Relaxed structures: Sr4ScNbO8

In Sr4ScNbO8, every O atom was replaced by S or Se. Each began in the structure of Sr4ScNbO8, and the atoms and the lattice relaxed within its symmetry.

Sr4ScNbO8 (C2/m), unstable to distortion according to a learned potential, relaxed in PBE (VASP):
{"group": "C2/m", "cell": {"a": 13.433, "b": 4.05, "c": 8.124, "beta": 107.71}, "sites": [["Nb", "2c", 0, 0, 0.5], ["O", "2b", 0, 0.5, 0], ["O", "2d", 0, 0.5, 0.5], ["O", "4i", 0.0044, 0, 0.7435], ["O", "4i", 0.1565, 0, 0.571], ["O", "4i", 0.1685, 0, 0.0925], ["Sc", "2a", 0, 0, 0], ["Sr", "4i", 0.1441, 0.5, 0.8369], ["Sr", "4i", 0.1486, 0.5, 0.3084]]}
